Monoclinic Al5InN2P4 from first principles

Al5InN2P4 was built from In3NP2 (Pm; itself made from InP by substitution) by replacing 83.3% of the In by Al in an ordered pattern.

Method
The geometry is from r2SCAN (VASP, 520 eV cutoff) under symmetry constraints. Single-point runs followed with the hybrid PBE0 (VASP). Values from PBEsol (Quantum ESPRESSO) follow a separate relaxation.

Computing times, on virtual CPUs of a shared Intel Xeon server
Method | k-points | One run
r2SCAN (VASP) | 4×6×3 | not given
r2SCAN (GPAW) | 4×6×3 | 21 min on 8 CPUs
PBEsol (Quantum ESPRESSO) | 4×6×3 | not given
TPSS (VASP) | 4×6×3 | not given
PBE0 (VASP) | 2×3×2 | not given
One run is the wall time to compute the 12-atom cell from scratch, at fixed geometry with those k-points, plus any analysis of its bands, orbitals and charges, which differs between methods.

The formation energy's elemental references include orthorhombic P.

Structure
The crystal is monoclinic (Pm). Its primitive cell in POSCAR format:
Al5InN2P4
1.0
6.3511 0 0.035
0 3.6742 0
-0.0715 0 9.0066
N P Al In
2 4 5 1
Direct
0.3168 0 0.9195
0.4947 0.5 0.2552
0.0066 0 0.2496
0.645 0 0.5727
0.181 0.5 0.5926
0.844 0.5 0.9094
0.0378 0 0.9905
0.6273 0 0.312
0.3296 0 0.7087
0.211 0.5 0.3309
0.8312 0.5 0.6512
0.4751 0.5 0.0079

In has 3 N at 2.23 to 2.24 and 1 P at 2.51 Å.

Properties
Band gap (eV): r2SCAN gives 0.87, PBE0 gives 2.05, PBEsol gives 0.42
Formation energy (eV/atom): r2SCAN gives −0.705, PBEsol gives −0.560
Volume per atom (Å³): r2SCAN gives 17.51, PBEsol gives 17.45
Harmonic-mean electron mass (m_e): r2SCAN gives 0.252

In r2SCAN the gap is direct; the valence edge is mainly P p.

Stability
At 0 K, the machine-learned potential MACE-MPA-0 finds no imaginary vibration in a supercell of 48 atoms. Its r2SCAN energy of mixing from In3NP2 and Al3NP2 in the Pm structure is +16 meV/atom.